Crystal record: Ga4AlPN3Sb (Cm)

This crystal was modelled from Ga4AlP4Sb (Imm2; itself made from GaP by substitution) by replacing 75% of the P by N in an ordered pattern.

We optimised the atoms and lattice with plane-wave r2SCAN, keeping the symmetry. For comparison we relaxed it with the hybrid HSE06 and PBEsol.

Computing times, on virtual CPUs of a shared AMD EPYC server
Method | k-points | One run
r2SCAN | 8×8×8 | 2.9 min on 1 CPU
PBEsol | 8×8×8 | 2.3 min on 1 CPU
r2SCAN+SOC | 8×8×8 | 3.9 min on 4 CPUs
HSE06 | 8×8×8 | 74 s on 12 CPUs
One run is the wall time to compute the 10-atom cell from scratch, at fixed geometry with those k-points, plus any analysis of its bands, orbitals and charges, which differs between methods.

The formation energy's elemental references include orthorhombic P. HSE06 tends to make a metal's bands too wide and its moments too large, so a GGA is often nearer to measurement. The density of states is a broadened average over interpolated bands, and can be 20% or more from the value at the Fermi level itself.

data_Ga4AlPN3Sb
_symmetry_space_group_name_H-M 'Cm'
_symmetry_Int_Tables_number 8
_cell_length_a 18.383
_cell_length_b 3.463
_cell_length_c 5.031
_cell_angle_alpha 90
_cell_angle_beta 105.63
_cell_angle_gamma 90
loop_
_atom_site_label
_atom_site_fract_x
_atom_site_fract_y
_atom_site_fract_z
Al1 0.0004 0 0.1318
N1 0.1064 0 0.3465
N2 0.7007 0 0.9378
P1 0.2905 0 0.5337
N3 0.896 0 0.1453
Ga1 0.6235 0 0.5752
Ga2 0.1864 0 0.1408
Ga3 0.8005 0 0.8416
Ga4 0.39 0 0.3422
Sb1 0.5055 0 0.7551

Method | Formation energy (eV/atom) | Volume per atom (Å³) | Density of states within 0.4 eV of E_F (states/eV per atom)
r2SCAN | −0.287 | 15.42 | 0.09
HSE06 | −0.225 | 15.37 | 0.08
PBEsol | −0.242 | 15.30 | 0.12

It has no band gap in r2SCAN. It has none in HSE06 either. With 11×11×11 k-points in place of 8×8×8, r2SCAN gives a density of states within 0.4 eV of E_F of 0.11 states/eV per atom.

At 0 K, r2SCAN finds no imaginary vibration at the zone centre, though the machine-learned potential PET-MAD-S 1.6 finds it unstable, with imaginary vibration in a supercell of 80 atoms (down to 36i cm⁻¹).